Computed properties of IrSn8 (P-62m)

IrSn8 was modelled from CoSn8 (P-62m) by replacing Co by Ir.

Our DFT code relaxed the cell in r2SCAN, with our DFT code's soft PAW datasets, plane waves to 500 eV, Gaussian smearing of 0.1 eV. A copy was also relaxed with the hybrid HSE06 (our DFT code), PBEsol (our DFT code) and the machine-learned potential PET-OMat-S.

Computing times, on virtual CPUs of a shared AMD EPYC server
Method | k-points | One run
r2SCAN (our DFT code) | 5×5×8 | 69 s on 1 CPU
r2SCAN (VASP) | 5×5×8 | not given
PBEsol (our DFT code) | 5×5×8 | 44 s on 1 CPU
r2SCAN+rVV10 (our DFT code) | 5×5×8 | 49 s on 1 CPU
HSE06 (our DFT code) | 5×5×8 | 84 s on 8 CPUs
PET-OMat-S | n/a | under 1 s on 1 CPU
One run is the wall time to compute the 9-atom cell from scratch, at fixed geometry with those k-points, plus any analysis of its bands, orbitals and charges, which differs between methods.

HSE06 tends to make a metal's bands too wide and its moments too large, so a GGA is often nearer to measurement. The density of states is a broadened average over interpolated bands, and can be 20% or more from the value at the Fermi level itself.

data_IrSn8
_symmetry_space_group_name_H-M 'P-62m'
_symmetry_Int_Tables_number 189
_cell_length_a 8.041
_cell_length_b 8.041
_cell_length_c 4.144
_cell_angle_alpha 90
_cell_angle_beta 90
_cell_angle_gamma 120
loop_
_atom_site_label
_atom_site_fract_x
_atom_site_fract_y
_atom_site_fract_z
Ir1 0 0 0
Sn1 0.3333 0.6667 0.5
Sn2 0 0.3554 0
Sn3 0 0.7641 0.5

At 0 K, PBEsol finds no imaginary vibration at the zone centre, though PET-OMat-S finds a vibration that is very soft or unstable. In r2SCAN it is unstable against its elements.

Formation energy (eV/atom): r2SCAN gives 0.051, HSE06 gives −0.004, PBEsol gives −0.101, PET-OMat-S gives −0.070
Volume per atom (Å³): r2SCAN gives 25.78, HSE06 gives 25.61, PBEsol gives 25.06, PET-OMat-S gives 26.61
Bulk modulus (GPa): PBEsol gives 58, PET-OMat-S gives 38
Density of states at E_F (states/eV per atom): r2SCAN gives 0.47, HSE06 gives 0.42, PBEsol gives 0.49
Highest phonon at Γ (cm⁻¹): PBEsol gives 154, PET-OMat-S gives 144

It has no band gap in r2SCAN. It has none in HSE06 either. Local-orbital vdW-DF2 in the program SIESTA disagrees on the volume per atom, giving 31.40 Å³. The tight-binding model GFN1-xTB has no result, as it failed a test of convergence.